Crystal record: BaB2O3F2 (P31m)

BaB2O3F2 was modelled from PbB2O3F2 (P31m) by replacing Pb by Ba.

VASP relaxed the cell in r2SCAN+rVV10, with PBE PAW potentials (B, O, F, Ba_sv_GW), a 520 eV cutoff, Gaussian smearing of 0.02 eV. That geometry also served for the hybrid HSE06 (VASP) and RPA@r2SCAN (VASP). A copy was also relaxed with rev-vdW-DF2 (VASP).

Computing times, on virtual CPUs of a shared AMD EPYC server
Method | k-points | One run
r2SCAN+rVV10 (VASP) | 7×7×6 | not given
rev-vdW-DF2 (VASP) | 7×7×6 | not given
SCAN (GPAW) | 7×7×6 | 3.4 min on 2 CPUs
SCAN+rVV10 (VASP) | 7×7×6 | not given
M05 (VASP) | 4×4×3 | not given
HSE06 (VASP) | 4×4×4 | not given
RPA@r2SCAN (VASP) | n/a | not given
HSE06+BSE (VASP) | 5×5×4 | not given
One run is the wall time to compute the 8-atom cell from scratch, at fixed geometry with those k-points, plus any analysis of its bands, orbitals and charges, which differs between methods. Semilocal runs correct the energies, forces and stresses of HSE06 (VASP) for a coarse k-mesh, and a single run's time leaves them out. The time of a method with +BSE in its name includes its semilocal bands and screening, but not the run whose gap it borrows. The RPA's time for a cell covers about twenty starts of its program, on the primitive cell and several k-meshes, which count as one run.

The RPA's numerical error is about 5 meV per atom in a crystal with a clear gap and 15 in one without, or at times three times that, so it doesn't resolve smaller differences. The HSE06 k-mesh is coarse, which can put its gap about 0.05 eV off.

data_BaB2O3F2
_symmetry_space_group_name_H-M 'P31m'
_symmetry_Int_Tables_number 157
_cell_length_a 4.55
_cell_length_b 4.55
_cell_length_c 4.77
_cell_angle_alpha 90
_cell_angle_beta 90
_cell_angle_gamma 120
loop_
_atom_site_label
_atom_site_fract_x
_atom_site_fract_y
_atom_site_fract_z
B1 0.3333 0.6667 0.4566
O1 0 0.4004 0.3745
F1 0.3333 0.6667 0.7809
Ba1 0 0 0.9552

B has 1 F at 1.55 and 3 O at 1.44 Å.

Band gap (eV): r2SCAN+rVV10 gives 7.99, HSE06 gives 9.24, rev-vdW-DF2 gives 7.23
Formation energy (eV/atom): r2SCAN+rVV10 gives −3.271, rev-vdW-DF2 gives −3.130, RPA@r2SCAN gives −3.191
Volume per atom (Å³): r2SCAN+rVV10 gives 10.69, rev-vdW-DF2 gives 10.86
Harmonic-mean electron mass (m_e): r2SCAN+rVV10 gives 1.415, HSE06 gives 1.354
Harmonic-mean hole mass (m_e): rev-vdW-DF2 gives 1.91

In r2SCAN+rVV10 the gap is indirect; the valence edge is mainly O p; the conduction edge is mainly Ba d. Excitons were added by the Bethe-Salpeter equation (HSE06+BSE, in VASP), on PBEsol bands moved rigidly to the gap of HSE06. In tests, such excitons' binding energies lay up to 35% above those of published calculations. The ions are held still. In a polar crystal their screening weakens the real binding, at times severalfold if it is well under 1 eV. The equation's k-mesh and limited bands can put its refractive index 5% off, or 10% near the absorption edge. HSE06's gap is often 1 to 3 eV too narrow in a wide-gap crystal, and about 1 eV in a thin film, which puts the excitons too low by as much, and an index up to 15% too high. In HSE06+BSE, the lowest direct exciton's binding energy is 1.13 eV and the mean refractive index at 589 nm is 1.74. The binding energy counts from the smallest direct gap, and that exciton is dark or weak.